Triclinic ZnCd3Hg2S4Se2 from first principles

ZnCd3Hg2S4Se2 was modelled from Hg3S2Se (Cc) by making a 1 + 1 superlattice of Hg and Cd (001) planes ({111} on the underlying cubic axes), then replacing 33.3% of the Hg by Zn in an ordered pattern.

We optimised the atoms and lattice with plane-wave HSE06 in VASP. For comparison we relaxed it with r2SCAN (VASP).

Computing times, on virtual CPUs of a shared Intel Xeon server
Method | k-points | One run
HSE06 (VASP) | 2×2×2 | 5 min on 8 CPUs
r2SCAN (VASP) | 4×4×4 | 4.6 min on 8 CPUs
mBJ (VASP) | 4×4×4 | 8.8 min on 2 CPUs
mTASK (VASP) | 4×4×4 | 6.9 min on 4 CPUs
sX-LDA (VASP) | 2×3×2 | 5.5 min on 12 CPUs
One run is the wall time to compute the 12-atom cell from scratch, at fixed geometry with those k-points, plus any analysis of its bands, orbitals and charges, which differs between methods. Semilocal runs correct the energies, forces and stresses of HSE06 (VASP) for a coarse k-mesh, and a single run's time leaves them out.

Spin-orbit coupling is left out of the properties listed below, though the crystal holds Hg. The formation energy's elemental references include the S8 molecule. The HSE06 k-mesh is coarse, which can put its gap about 0.1 eV off.

Triclinic, P1 (No. 1), with a = 7.217 Å, b = 7.235 Å, c = 7.241 Å, α = 119.9°, β = 99.6°, γ = 99.6°
S (0.624, 0.127, 0.653), (0.126, 0.638, 0.131), (0.151, 0.973, 0.807), (0.624, 0.818, 0.963)
Se (0.123, 0.298, 0.470), (0.623, 0.448, 0.279)
Cd (0.000, 0.920, 0.078), (0.001, 0.254, 0.774), (0.012, 0.608, 0.429)
Zn (0.499, 0.080, 0.914)
Hg (0.504, 0.768, 0.257), (0.512, 0.425, 0.603)

Property | Method and value
Band gap (eV) | HSE06 gives 1.30, r2SCAN gives 0.70
Formation energy (eV/atom) | HSE06 gives −0.600, r2SCAN gives −0.607
Volume per atom (Å³) | HSE06 gives 25.76, r2SCAN gives 25.64

In HSE06 the gap is direct; the valence edge is mainly S p and Se p. PBEsol+D3(BJ) in the program VASP disagrees on the band gap, giving 0.22 eV. Local-orbital PBEsol+D3 in the program GPAW disagrees on the band gap, giving 0.24 eV.

At 0 K, the machine-learned potential PET-OMat-S finds no imaginary vibration at the zone centre. Its HSE06 energy of mixing from Cd3Hg3S4Se2 and Zn3Cd3S4Se2 in the P1 structure is −4 meV/atom.